Crystal record: La2Mn2Rh3B4 (Fmmm)

La2Mn2Rh3B4 was derived from La2Co5B4 (Fmmm) by replacing Co by Mn, then replacing 60% of the Mn by Rh in an ordered pattern.

How was it computed?
r2SCAN: meta-GGA DFT (VASP), gave the structure
PBEsol: plane-wave DFT (VASP), relaxed for itself

Computing times, on virtual CPUs of a shared AMD EPYC server
Method | k-points | One run
r2SCAN (VASP) | 7×7×7 | not given
r2SCAN (GPAW) | 7×7×7 | 46 min on 8 CPUs
PBEsol (VASP) | 7×7×7 | not given
PBEsol+DMFT (w2dynamics) | 8×8×8 | not given
One run is the wall time to compute the 11-atom cell from scratch, at fixed geometry with those k-points, plus any analysis of its bands, orbitals and charges, which differs between methods. DMFT's k-points and times are for primitive cells, which can have fewer atoms, and one run covers its bands and all the iterations of its loop.

r2SCAN tends to overstate a metal's moments. The formation energy's elemental references include antiferromagnetic fcc Mn. The spins were started parallel, and another order may lie lower.

Where are the atoms?
The crystal is orthorhombic (Fmmm). Its primitive cell in JSON:
{"lattice_angstrom": [[0.0, 4.994, 5.6721], [2.7136, 0.0, 5.6721], [2.7136, 4.994, 0.0]], "species": ["B", "B", "B", "B", "Rh", "Rh", "Rh", "Mn", "Mn", "La", "La"], "fractional": [[0.2933, 0.9528, 0.0472], [0.7067, 0.0472, 0.9528], [0.9528, 0.2933, 0.7067], [0.0472, 0.7067, 0.2933], [0.0, 0.0, 0.0], [0.25, 0.25, 0.25], [0.75, 0.75, 0.75], [0.0, 0.0, 0.5], [0.5, 0.5, 0.0], [0.3559, 0.3559, 0.6441], [0.6441, 0.6441, 0.3559]]}

What does the calculation predict?
Property | r2SCAN | PBEsol
Formation energy (eV/atom) | −0.582 | −0.554
Spin moment per atom (μB) | 0.29 | 0.27
Volume per atom (Å³) | 13.98 | 13.57

It has no band gap in r2SCAN, and the states at the Fermi level are mainly Mn d and Rh d. Dynamical mean-field theory (PBEsol+DMFT in w2dynamics; U = 6 eV and J = 0.76 eV on Mn d; U = 4.5 eV and J = 0.67 eV on Rh d; no 4f states) describes the paramagnet at 600 K. Such results depend on U and J. The paramagnet is a bad metal, in which d electrons of Mn scatter too strongly to form quasiparticles, so it has no mass enhancement. It has unscreened d moments of up to 1.8 μB.

What is known of its stability?
At 0 K, the machine-learned potential MACE-MPA-0 finds no imaginary vibration in a supercell of 44 atoms. Its r2SCAN energy of mixing from La2Mn5B4 and La2Rh5B4 in the Fmmm structure is −32 meV/atom.